Monoclinic Y3ScBi4O12 from first principles

Y3ScBi4O12 was built from ScAlO3 (Pnma) by replacing 75% of the Sc by Y in an ordered pattern, then replacing Al by Bi.

Structure relaxed by HSE06 in our DFT code. Relaxed separately: r2SCAN (our DFT code) and the machine-learned potential MACE-MPA-0.

Computing times, on virtual CPUs of a shared AMD EPYC server
Method | k-points | One run
HSE06 (our DFT code) | 3×2×3 | 1.8 min on 2 CPUs
r2SCAN (our DFT code) | 4×3×4 | 1.8 min on 1 CPU
r2SCAN+D3(BJ) (our DFT code) | 4×3×4 | 66 s on 1 CPU
mTASK (VASP) | 4×3×4 | not given
r2SCANh (VASP) | 2×2×2 | not given
HSE06+BSE (VASP) | 4×3×4 | not given
MACE-MPA-0 | n/a | under 1 s on 1 CPU
One run is the wall time to compute the 20-atom cell from scratch, at fixed geometry with those k-points, plus any analysis of its bands, orbitals and charges, which differs between methods. Semilocal runs correct the energies, forces and stresses of HSE06 (our DFT code) for a coarse k-mesh, and a single run's time leaves them out. The time of a method with +BSE in its name includes its semilocal bands and screening, but not the run whose gap it borrows.

An atom moved by 0.8 Å as the cell relaxed, so its bonds may not be those that it was built with. A machine-learned potential finds that this structure, once disturbed, distorts and gains at least 13 meV per atom. Spin-orbit coupling is left out of the properties listed below, though the crystal holds Bi. The HSE06 k-mesh is coarse, which can put its gap about 0.05 eV off.

data_Y3ScBi4O12
_symmetry_space_group_name_H-M 'Pm'
_symmetry_Int_Tables_number 6
_cell_length_a 5.874
_cell_length_b 8.41
_cell_length_c 6.169
_cell_angle_alpha 90
_cell_angle_beta 93.87
_cell_angle_gamma 90
loop_
_atom_site_label
_atom_site_fract_x
_atom_site_fract_y
_atom_site_fract_z
O1 0.3749 0.5 0.3521
O2 0.6028 0 0.688
O3 0.1122 0 0.8163
O4 0.8357 0.5 0.0951
O5 0.2037 0.154 0.2925
O6 0.9066 0.3016 0.6071
O7 0.3328 0.3136 0.9145
O8 0.6783 0.1572 0.2547
Bi1 0.9905 0.2406 0.9429
Bi2 0.4887 0.2323 0.5173
Y1 0.0093 0.5 0.4185
Y2 0.9443 0 0.4523
Y3 0.4339 0 0.0624
Sc1 0.4857 0.5 0.0575

At 0 K, HSE06 finds a vibration that is very soft or unstable.

Property | HSE06 | r2SCAN | MACE-MPA-0
Band gap (eV) | 3.40 | 2.69 | n/a
Formation energy (eV/atom) | −2.261 | −2.425 | −2.414
Volume per atom (Å³) | 15.21 | 15.14 | 15.50
Harmonic-mean electron mass (m_e) | n/a | 0.916 | n/a

In HSE06 the gap is nearly direct. Excitons were added by the Bethe-Salpeter equation (HSE06+BSE, in VASP), on r2SCAN bands moved rigidly to the gap of HSE06. The equation's k-mesh and limited bands can put its refractive index 5% off, or 10% near the absorption edge. HSE06's gap is often 1 to 3 eV too narrow in a wide-gap crystal, and about 1 eV in a thin film, which puts the excitons too low by as much, and an index up to 15% too high. In HSE06+BSE, the mean refractive index at 589 nm is 2.46.